Relaxed structures: WPd12Sn3

The amount of Pt in WPd12Sn3 was varied, by putting it in place of one Pd atom (site 3 of 5) in cells of 32 and 16 atoms. In each cell the atoms and the lattice relaxed.

WPd12Sn3 (P4/mmm), relaxed in r2SCAN+SOC:
{"group": "P4/mmm", "cell": {"a": 3.966, "c": 16.008}, "sites": [["Pd", "1c", 0.5, 0.5, 0], ["Pd", "1d", 0.5, 0.5, 0.5], ["Pd", "2h", 0.5, 0.5, 0.2442], ["Pd", "4i", 0, 0.5, 0.1167], ["Pd", "4i", 0, 0.5, 0.3734], ["Sn", "1b", 0, 0, 0.5], ["Sn", "2g", 0, 0, 0.2516], ["W", "1a", 0, 0, 0]]}

WPd12Sn3 (P4/mmm), relaxed in HSE06:
{"group": "P4/mmm", "cell": {"a": 3.955, "c": 16.012}, "sites": [["Pd", "1c", 0.5, 0.5, 0], ["Pd", "1d", 0.5, 0.5, 0.5], ["Pd", "2h", 0.5, 0.5, 0.2436], ["Pd", "4i", 0, 0.5, 0.1165], ["Pd", "4i", 0, 0.5, 0.3733], ["Sn", "1b", 0, 0, 0.5], ["Sn", "2g", 0, 0, 0.2523], ["W", "1a", 0, 0, 0]]}

Pt substituting for Pd (site 3 of 5) in WPd12Sn3 (P4/mmm), 4.17% Pt, relaxed in r2SCAN:
{"group": "I4mm", "cell": {"a": 5.608, "c": 32.035}, "sites": [["Pd", "2a", 0, 0, 0.1222], ["Pd", "2a", 0, 0, 0.2495], ["Pd", "2a", 0, 0, 0.5004], ["Pd", "2a", 0, 0, 0.6221], ["Pd", "2a", 0, 0, 0.7501], ["Pd", "2a", 0, 0, 0.8779], ["Pd", "2a", 0, 0, 0.9998], ["Pd", "8c", 0.2491, 0.2491, 0.4418], ["Pd", "8c", 0.2496, 0.2496, 0.313], ["Pd", "8c", 0.2498, 0.2498, 0.0584], ["Pd", "8c", 0.2498, 0.2498, 0.6867], ["Pt", "2a", 0, 0, 0.3777], ["Sn", "4b", 0, 0.5, 0.1257], ["Sn", "4b", 0, 0.5, 0.2499], ["Sn", "4b", 0, 0.5, 0.3743], ["W", "4b", 0, 0.5, 0.0002]]}

Pt substituting for Pd (site 3 of 5) in WPd12Sn3 (P4/mmm), 4.17% Pt, relaxed in PBEsol:
{"group": "I4mm", "cell": {"a": 5.575, "c": 31.781}, "sites": [["Pd", "2a", 0, 0, 0.1224], ["Pd", "2a", 0, 0, 0.2496], ["Pd", "2a", 0, 0, 0.5004], ["Pd", "2a", 0, 0, 0.6223], ["Pd", "2a", 0, 0, 0.7501], ["Pd", "2a", 0, 0, 0.8777], ["Pd", "2a", 0, 0, 0.9998], ["Pd", "8c", 0.2492, 0.2492, 0.4416], ["Pd", "8c", 0.2497, 0.2497, 0.313], ["Pd", "8c", 0.2498, 0.2498, 0.0586], ["Pd", "8c", 0.2498, 0.2498, 0.6867], ["Pt", "2a", 0, 0, 0.3776], ["Sn", "4b", 0, 0.5, 0.1256], ["Sn", "4b", 0, 0.5, 0.2499], ["Sn", "4b", 0, 0.5, 0.3745], ["W", "4b", 0, 0.5, 0.0002]]}

Pt substituting for Pd (site 3 of 5) in WPd12Sn3 (P4/mmm), 4.17% Pt, relaxed in HSE06:
{"group": "I4mm", "cell": {"a": 5.594, "c": 32.018}, "sites": [["Pd", "2a", 0, 0, 0.122], ["Pd", "2a", 0, 0, 0.2496], ["Pd", "2a", 0, 0, 0.5004], ["Pd", "2a", 0, 0, 0.6219], ["Pd", "2a", 0, 0, 0.7502], ["Pd", "2a", 0, 0, 0.8781], ["Pd", "2a", 0, 0, 0.9998], ["Pd", "8c", 0.249, 0.249, 0.4419], ["Pd", "8c", 0.2495, 0.2495, 0.3131], ["Pd", "8c", 0.2498, 0.2498, 0.0583], ["Pd", "8c", 0.2498, 0.2498, 0.6867], ["Pt", "2a", 0, 0, 0.3779], ["Sn", "4b", 0, 0.5, 0.126], ["Sn", "4b", 0, 0.5, 0.25], ["Sn", "4b", 0, 0.5, 0.3741], ["W", "4b", 0, 0.5, 0.0002]]}

Pt substituting for Pd (site 3 of 5) in WPd12Sn3 (P4/mmm), 8.33% Pt, relaxed in r2SCAN:
16
Lattice="3.9635 0 0 0 3.9635 0 0 0 16.0469" pbc="T T T"
Pd 1.982 0 1.86
Pd 0 1.982 1.86
Pt 1.982 1.982 3.916
Sn 0 0 4.04
Pd 1.982 0 6.006
Pd 0 1.982 6.006
Sn 0 0 8.03
Pd 1.982 1.982 8.032
Pd 1.982 0 10.06
Pd 0 1.982 10.06
Sn 0 0 12.005
Pd 1.982 1.982 12.131
Pd 1.982 0 14.171
Pd 0 1.982 14.171
W 0 0 16.035
Pd 1.982 1.982 16.039

Pt substituting for Pd (site 3 of 5) in WPd12Sn3 (P4/mmm), 8.33% Pt, relaxed in PBEsol:
16
Lattice="3.942 0 0 0 3.942 0 0 0 15.9091" pbc="T T T"
Pd 1.971 0 1.85
Pd 0 1.971 1.85
Pt 1.971 1.971 3.888
Sn 0 0 3.998
Pd 1.971 0 5.954
Pd 0 1.971 5.954
Sn 0 0 7.962
Pd 1.971 1.971 7.963
Pd 1.971 0 9.973
Pd 0 1.971 9.973
Sn 0 0 11.911
Pd 1.971 1.971 12.021
Pd 1.971 0 14.043
Pd 0 1.971 14.043
W 0 0 15.897
Pd 1.971 1.971 15.902

Pt substituting for Pd (site 3 of 5) in WPd12Sn3 (P4/mmm), 8.33% Pt, relaxed in r2SCAN+SOC:
16
Lattice="3.9635 0 0 0 3.9635 0 0 0 16.045" pbc="T T T"
Pd 1.982 0 1.863
Pd 0 1.982 1.863
Pt 1.982 1.982 3.919
Sn 0 0 4.034
Pd 1.982 0 6.004
Pd 0 1.982 6.004
Sn 0 0 8.028
Pd 1.982 1.982 8.032
Pd 1.982 0 10.058
Pd 0 1.982 10.058
Sn 0 0 12.007
Pd 1.982 1.982 12.128
Pd 1.982 0 14.168
Pd 0 1.982 14.168
W 0 0 16.033
Pd 1.982 1.982 16.038

Pt substituting for Pd (site 3 of 5) in WPd12Sn3 (P4/mmm), 8.33% Pt, relaxed in HSE06:
16
Lattice="3.9535 0 0 0 3.9535 0 0 0 16.0378" pbc="T T T"
Pd 1.977 0 1.859
Pd 0 1.977 1.859
Pt 1.977 1.977 3.906
Sn 0 0 4.045
Pd 1.977 0 5.999
Pd 0 1.977 5.999
Sn 0 0 8.023
Pd 1.977 1.977 8.025
Pd 1.977 0 10.054
Pd 0 1.977 10.054
Sn 0 0 11.989
Pd 1.977 1.977 12.132
Pd 1.977 0 14.168
Pd 0 1.977 14.168
W 0 0 16.027
Pd 1.977 1.977 16.033
